Monoclinic GeCdZn4O6 from first principles

This crystal was derived from MgCdZn4O6 (Cm; itself made from ZnO by substitution) by replacing Mg by Ge.

How was it computed?
PBE: plane-wave DFT, gave the structure
HSE06: hybrid DFT, at the PBE geometry
SevenNet-l3i5: machine-learned potential, relaxed for itself
r2SCAN: meta-GGA DFT, at the PBE geometry

Computing times, on virtual CPUs of a shared Intel Xeon (Granite Rapids) server
Method | k-points | One run
PBE | 10×10×4 | 70 s on 2 CPUs
r2SCAN | 10×10×4 | 6.9 min on 1 CPU
HSE06 | 5×5×2 | 3.1 min on 4 CPUs
SevenNet-l3i5 | n/a | under 1 s on 1 CPU
One run is the wall time to compute the 12-atom cell from scratch, at fixed geometry with those k-points, plus any analysis of its bands, orbitals and charges, which differs between methods.

In PBE, the valence edge lies off the points of symmetry and was only roughly located, which at times puts the hole mass 10% or more off.

Where are the atoms?
The crystal is monoclinic (Cm). Its primitive cell in POSCAR format:
GeCdZn4O6
1.0
0 -3.3148 0
6.4183 1.6574 -0.2296
-2.3968 0 7.7634
O Ge Zn Cd
6 1 4 1
Direct
0.8027 0.6054 0.5065
0.4025 0.8051 0.2791
0.5182 0.0364 0.8486
0.0988 0.1976 0.562
0.152 0.304 0.1608
0.7655 0.531 0.9133
0.5516 0.1032 0.0986
0.935 0.8699 0.403
0.624 0.2481 0.7082
0.2148 0.4297 0.4346
0.2823 0.5646 0.0624
0.8919 0.7838 0.7835

Zn has 4 O at 1.91 to 2.13 Å; Cd has 4 O at 2.16 to 2.26 Å; Ge has 3 O at 1.93 to 2.06 Å.

What does the calculation predict?
Band gap (eV): PBE gives 0.79, HSE06 gives 1.70, r2SCAN gives 1.02
Formation energy (eV/atom): PBE gives −1.219, SevenNet-l3i5 gives −1.231
Volume per atom (Å³): PBE gives 13.61, SevenNet-l3i5 gives 13.71
Bulk modulus (GPa): SevenNet-l3i5 gives 100
Harmonic-mean electron mass (m_e): PBE gives 0.788
Harmonic-mean hole mass (m_e): PBE gives 2.39

In PBE the gap is indirect.

What is known of its stability?
At 0 K, SevenNet-l3i5 finds it unstable, with imaginary vibration in a supercell of 24 atoms (down to 66i cm⁻¹).